Relaxed structures: LaPtIn3

In LaPtIn3, every Pt atom was replaced by Pd or Ag. Each began in the structure of LaPtIn3, and the atoms and the lattice relaxed within its symmetry.

LaPtIn3 (I4mm), relaxed in PBEsol (our DFT code):
{"group": "I4mm", "cell": {"a": 4.464, "c": 12.125}, "sites": [["In", "2a", 0, 0, 0.4045], ["In", "4b", 0, 0.5, 0.2463], ["La", "2a", 0, 0, 0.0161], ["Pt", "2a", 0, 0, 0.6179]]}

LaPtIn3 (I4mm), relaxed in BEEF-vdW (VASP):
{"group": "I4mm", "cell": {"a": 4.532, "c": 12.63}, "sites": [["In", "2a", 0, 0, 0.4042], ["In", "4b", 0, 0.5, 0.2457], ["La", "2a", 0, 0, 0.0216], ["Pt", "2a", 0, 0, 0.6139]]}

LaPtIn3 (I4mm), relaxed in r2SCAN+rVV10 (our DFT code):
{"group": "I4mm", "cell": {"a": 4.546, "c": 11.856}, "sites": [["In", "2a", 0, 0, 0.4057], ["In", "4b", 0, 0.5, 0.2463], ["La", "2a", 0, 0, 0.0088], ["Pt", "2a", 0, 0, 0.624]]}

LaPdIn3 (I4mm), relaxed in PBEsol (our DFT code):
{"group": "I4mm", "cell": {"a": 4.584, "c": 11.529}, "sites": [["In", "2a", 0, 0, 0.4082], ["In", "4b", 0, 0.5, 0.2461], ["La", "2a", 0, 0, 0], ["Pd", "2a", 0, 0, 0.6307]]}

LaAgIn3 (I4mm), relaxed in BEEF-vdW (VASP):
{"group": "I4mm", "cell": {"a": 4.656, "c": 12.437}, "sites": [["Ag", "2a", 0, 0, 0.6205], ["In", "2a", 0, 0, 0.4053], ["In", "4b", 0, 0.5, 0.2508], ["La", "2a", 0, 0, 0.0037]]}

LaAgIn3 (I4mm), relaxed in r2SCAN+rVV10 (our DFT code):
{"group": "I4mm", "cell": {"a": 4.56, "c": 12.104}, "sites": [["Ag", "2a", 0, 0, 0.622], ["In", "2a", 0, 0, 0.4048], ["In", "4b", 0, 0.5, 0.2505], ["La", "2a", 0, 0, 0.0033]]}
